Relaxed structures: Ti4TaNb2Al9

Biaxial strain was applied to Ti4TaNb2Al9 in the (010) plane. Positive strain is tensile. Indices refer to the conventional cell of the ordered crystal (Pmmm). On the tetragonal axes of the simpler crystal in which Al and Nb aren't told apart, (010) is of the type {100}. The atoms and the rest of the lattice relaxed, so that the only stress is the imposed one.

Ti4TaNb2Al9 (Pmmm), +1% biaxial strain in the (010) plane, relaxed in LDA (VASP):
{"group": "Pmmm", "cell": {"a": 5.525, "b": 5.609, "c": 8.157}, "sites": [["Al", "8A", 0.2494, 0.2493, 0.2493], ["Al", "1h", 0.5, 0.5, 0.5], ["Nb", "1c", 0, 0, 0.5], ["Nb", "1e", 0, 0.5, 0], ["Ta", "1b", 0.5, 0, 0], ["Ti", "1a", 0, 0, 0], ["Ti", "1d", 0.5, 0, 0.5], ["Ti", "1f", 0.5, 0.5, 0], ["Ti", "1g", 0, 0.5, 0.5]]}

Ti4TaNb2Al9 (Pmmm), +2% biaxial strain in the (010) plane, relaxed in LDA (VASP):
{"group": "Pmmm", "cell": {"a": 5.497, "b": 5.664, "c": 8.238}, "sites": [["Al", "8A", 0.2491, 0.2491, 0.249], ["Al", "1h", 0.5, 0.5, 0.5], ["Nb", "1c", 0, 0, 0.5], ["Nb", "1e", 0, 0.5, 0], ["Ta", "1b", 0.5, 0, 0], ["Ti", "1a", 0, 0, 0], ["Ti", "1d", 0.5, 0, 0.5], ["Ti", "1f", 0.5, 0.5, 0], ["Ti", "1g", 0, 0.5, 0.5]]}

Ti4TaNb2Al9 (Pmmm), +3% biaxial strain in the (010) plane, relaxed in LDA (VASP):
{"group": "Pmmm", "cell": {"a": 5.47, "b": 5.72, "c": 8.319}, "sites": [["Al", "8A", 0.2488, 0.2489, 0.2487], ["Al", "1h", 0.5, 0.5, 0.5], ["Nb", "1c", 0, 0, 0.5], ["Nb", "1e", 0, 0.5, 0], ["Ta", "1b", 0.5, 0, 0], ["Ti", "1a", 0, 0, 0], ["Ti", "1d", 0.5, 0, 0.5], ["Ti", "1f", 0.5, 0.5, 0], ["Ti", "1g", 0, 0.5, 0.5]]}

Ti4TaNb2Al9 (Pmmm), +3% biaxial strain in the (010) plane, other dimensions held, relaxed in LDA (VASP):
{"group": "Pmmm", "cell": {"a": 5.556, "b": 5.72, "c": 8.319}, "sites": [["Al", "8A", 0.2487, 0.2485, 0.2485], ["Al", "1h", 0.5, 0.5, 0.5], ["Nb", "1c", 0, 0, 0.5], ["Nb", "1e", 0, 0.5, 0], ["Ta", "1b", 0.5, 0, 0], ["Ti", "1a", 0, 0, 0], ["Ti", "1d", 0.5, 0, 0.5], ["Ti", "1f", 0.5, 0.5, 0], ["Ti", "1g", 0, 0.5, 0.5]]}
